Computed properties of LaEuRu4Al6 (P6/mmm)

LaEuRu4Al6 was derived from EuRu2Al3 (P6/mmm; itself made from EuCu2Al3 by substitution) by replacing 50% of the Eu by Y in an ordered pattern, then replacing Y by La.

Method
VASP relaxed the cell in PBEsol, with PBE PAW potentials (Al, Ru_pv, La, Eu), a 500 eV cutoff, Gaussian smearing of 0.1 eV. A copy was also relaxed with the machine-learned potential MACE-MPA-0.

Computing times, on virtual CPUs of a shared server
Method | k-points | One run
PBEsol (VASP) | 7×7×4 | 14 min on 16 CPUs
MACE-MPA-0 | n/a | under 1 s on 1 CPU
One run is the wall time to compute the 12-atom cell from scratch, at fixed geometry with those k-points, plus any analysis of its bands, orbitals and charges, which differs between methods.

The density of states is a broadened average over interpolated bands, and can be 20% or more from the value at the Fermi level itself. PBEsol: Without U the 4f levels lie too near the Fermi level. The spins were started parallel, and another order may lie lower.

Structure
data_LaEuRu4Al6
_symmetry_space_group_name_H-M 'P6/mmm'
_symmetry_Int_Tables_number 191
_cell_length_a 5.497
_cell_length_b 5.497
_cell_length_c 8.009
_cell_angle_alpha 90
_cell_angle_beta 90
_cell_angle_gamma 120
loop_
_atom_site_label
_atom_site_fract_x
_atom_site_fract_y
_atom_site_fract_z
Al1 0 0.5 0.2512
Ru1 0.3333 0.6667 0
Ru2 0.3333 0.6667 0.5
La1 0 0 0
Eu1 0 0 0.5

Properties
Property | PBEsol | MACE-MPA-0
Formation energy (eV/atom) | −0.476 | −0.494
Spin moment per atom (μB) | 0.58 | n/a
Volume per atom (Å³) | 17.46 | 17.97
Bulk modulus (GPa) | n/a | 111
Density of states within 0.4 eV of E_F (states/eV per atom) | 1.05 | n/a

It has no band gap in PBEsol, and the states at the Fermi level are mainly Ru d and Eu f.

Stability
At 0 K, MACE-MPA-0 finds it unstable, with imaginary vibration at the zone centre (down to 31i cm⁻¹).